Relaxed structures: WZrS3Se

In WZrS3Se, every Zr atom was replaced by Ti or Hf. Each began in the structure of WZrS3Se, and the atoms and the lattice relaxed within its symmetry.

WTiS3Se (P3m1), held on the lattice of WZrS3Se, relaxed in rev-vdW-DF2 (VASP):
{"group": "P3m1", "cell": {"a": 3.473, "c": 11.949}, "sites": [["S", "1a", 0, 0, 0.0047], ["S", "1b", "1/3", "2/3", 0.2392], ["S", "1c", "2/3", "1/3", 0.7528], ["Se", "1a", 0, 0, 0.4968], ["Ti", "1c", "2/3", "1/3", 0.1219], ["W", "1b", "1/3", "2/3", 0.6347]]}
